Relaxed structures: KReBr6

Biaxial strain was applied to KReBr6 in the (0001) plane. Positive strain is tensile. Indices refer to the conventional cell of the ordered crystal (R-3). The atoms and the rest of the lattice relaxed, so that the only stress is the imposed one.

KReBr6 (R-3), spin-polarized, relaxed in PBEsol (GPAW):
{"group": "R-3", "cell": {"a": 6.877, "c": 18.627}, "sites": [["Br", "18f", 0.0062, 0.5863, 0.0912], ["K", "3a", 0, 0, 0], ["Re", "3b", 0, 0, 0.5]]}

KReBr6 (R-3), -1% biaxial strain in the (0001) plane, spin-polarized, relaxed in r2SCAN (VASP):
{"group": "R-3", "cell": {"a": 6.916, "c": 19.101}, "sites": [["Br", "18f", 0.0097, 0.414, 0.0924], ["K", "3a", 0, 0, 0], ["Re", "3b", 0, 0, 0.5]]}

KReBr6 (R-3), -1% biaxial strain in the (0001) plane, spin-polarized, relaxed in PBEsol (GPAW):
{"group": "R-3", "cell": {"a": 6.808, "c": 18.746}, "sites": [["Br", "18f", 0.0037, 0.5863, 0.0916], ["K", "3a", 0, 0, 0], ["Re", "3b", 0, 0, 0.5]]}

KReBr6 (R-3), -2% biaxial strain in the (0001) plane, spin-polarized, relaxed in r2SCAN (VASP):
{"group": "R-3", "cell": {"a": 6.846, "c": 19.26}, "sites": [["Br", "18f", 0.0073, 0.411, 0.0929], ["K", "3a", 0, 0, 0], ["Re", "3b", 0, 0, 0.5]]}

KReBr6 (R-3), -2% biaxial strain in the (0001) plane, spin-polarized, relaxed in PBEsol (GPAW):
{"group": "R-3", "cell": {"a": 6.739, "c": 18.909}, "sites": [["Br", "18f", 0.0013, 0.4142, 0.0921], ["K", "3a", 0, 0, 0], ["Re", "3b", 0, 0, 0.5]]}

KReBr6 (R-3), -3% biaxial strain in the (0001) plane, spin-polarized, relaxed in r2SCAN (VASP):
{"group": "R-3", "cell": {"a": 6.776, "c": 19.469}, "sites": [["Br", "18f", 0.0053, 0.5982, 0.0936], ["K", "3a", 0, 0, 0], ["Re", "3b", 0, 0, 0.5]]}

KReBr6 (R-3), -3% biaxial strain in the (0001) plane, spin-polarized, relaxed in PBEsol (GPAW):
{"group": "R-3", "cell": {"a": 6.67, "c": 19.107}, "sites": [["Br", "18f", 0.0006, 0.5899, 0.9072], ["K", "3a", 0, 0, 0], ["Re", "3b", 0, 0, 0.5]]}

KReBr6 (R-3), -3% biaxial strain in the (0001) plane, other dimensions held, spin-polarized, relaxed in r2SCAN (VASP):
{"group": "R-3", "cell": {"a": 6.776, "c": 18.964}, "sites": [["Br", "18f", 0.0041, 0.5952, 0.092], ["K", "3a", 0, 0, 0], ["Re", "3b", 0, 0, 0.5]]}

KReBr6 (R-3), -3% biaxial strain in the (0001) plane, other dimensions held, spin-polarized, relaxed in PBEsol (GPAW):
{"group": "R-3", "cell": {"a": 6.67, "c": 18.629}, "sites": [["Br", "18f", 0.0016, 0.5889, 0.9087], ["K", "3a", 0, 0, 0], ["Re", "3b", 0, 0, 0.5]]}
